WCr2RuN4 (P3m1)

WCr2RuN4 was derived from WMo2RuN4 (P3m1; itself made from MoN by substitution) by replacing Mo by Cr.

Structure relaxed by PBEsol in the program VASP. Relaxed separately: the machine-learned potential PET-OMat-S.

Computing times, on virtual CPUs of a shared server
Method | k-points | Work | Runs | Total CPU time
PBEsol (VASP) | 16×16×4 | 6 cells of 8 atoms, relaxed | 49 | 4.1 h
PET-OMat-S | n/a | 6 cells of 8 atoms, relaxed, some with phonons | 200 | 0.7 min
This crystal was computed as one of a series. A total includes any relaxation, mostly from another method's geometry, and further runs for band edges, spin states, other properties or references, whose cells and meshes can differ.

A machine-learned potential finds that this structure, once disturbed, distorts and gains at least 110 meV per atom. The properties listed below are for a state with no moment on Cr. The density of states is a broadened average over interpolated bands, and can be 20% or more from the value at the Fermi level itself. A review of the runs doubts the density of states, as the average over energy may be far from the value at the Fermi level itself, and can even change the other way.

Formation energy (eV/atom): PBEsol gives −0.272, PET-OMat-S gives −0.131
Volume per atom (Å³): PBEsol gives 8.92, PET-OMat-S gives 9.21
Density of states at E_F (states/eV per atom): PBEsol gives 0.60

It has no band gap in PBEsol, and the states at the Fermi level are mainly Cr d and Ru d. Local-orbital PBEsol in the program SIESTA disagrees on the formation energy, giving −0.501 eV/atom.

At 0 K, PET-OMat-S finds it unstable, with imaginary vibration at the zone centre (down to 166i cm⁻¹).

The crystal is trigonal (P3m1). Its primitive cell in fractional coordinates:
a, b, c = 2.752, 2.752, 10.884 Å; α, β, γ = 90°, 90°, 120°
N 0.3333 0.6667 0.3535
N 0.6667 0.3333 0.6156
N 0.6667 0.3333 0.9037
N 0.3333 0.6667 0.1284
Cr 0 0 0.2393
Cr 0 0 0.0043
Ru 0 0 0.7628
W 0 0 0.4924